Monoclinic Sr3CaNi4O8 from first principles

Sr3CaNi4O8 was modelled from SrZnO2 (Pnma) by replacing 25% of the Sr by Ca in an ordered pattern, then replacing Zn by Ni.

The geometry is from r2SCAN (VASP, 520 eV cutoff) under symmetry constraints. Single-point runs followed with the hybrid HSE06 (VASP). Values from PBEsol (VASP) follow a separate relaxation.

Computing times, on virtual CPUs of a shared Intel Xeon server
Method | k-points | One run
r2SCAN (VASP) | 6×10×3 | 18 min on 16 CPUs
PBEsol (VASP) | 6×10×3 | 6.2 min on 16 CPUs
HSE06 (VASP) | 3×6×2 | 83 min on 16 CPUs
One run is the wall time to compute the 16-atom cell from scratch, at fixed geometry with those k-points, plus any analysis of its bands, orbitals and charges, which differs between methods.

The density of states is a broadened average over interpolated bands, and can be 20% or more from the value at the Fermi level itself. Bulk Sr3CaNi4O8 was computed with parallel spins. At its relaxed geometry under PBEsol, the lower of two antiparallel starts ends within 15 meV per magnetic atom, so the true order is left open. That test may not hold for r2SCAN, which finds much larger moments.

The crystal is monoclinic (Pm). Its primitive cell in extended XYZ format, in Å:
16
Lattice="5.6002 0 0.0075 0 3.3065 0 0.014 0 10.8134" pbc="T T T"
O 3.645 0.827 2.735
O 2.023 2.48 8.017
O 4.733 2.48 8.102
O 0.837 0.827 2.708
O 3.978 0.827 10.63
O 1.641 2.48 0.155
O 4.405 2.48 5.305
O 1.199 0.827 5.615
Ni 5.15 0.827 4.245
Ni 0.441 2.48 6.595
Ni 3.266 2.48 9.593
Ni 2.359 0.827 1.198
Ca 3.353 0.827 6.938
Sr 2.254 2.48 3.957
Sr 5.052 2.48 1.496
Sr 0.576 0.827 9.278

Band gap (eV): r2SCAN gives 0.34, HSE06 gives 2.37, PBEsol gives 0.00
Formation energy (eV/atom): r2SCAN gives −2.048
Spin moment per atom (μB): r2SCAN gives 0.50, HSE06 gives 0.50, PBEsol gives 0.34
Volume per atom (Å³): r2SCAN gives 12.51
Density of states within 0.4 eV of E_F (states/eV per atom): PBEsol gives 0.46

In r2SCAN the valence edge is mainly O p and Ni d; the conduction edge is mainly Ni d.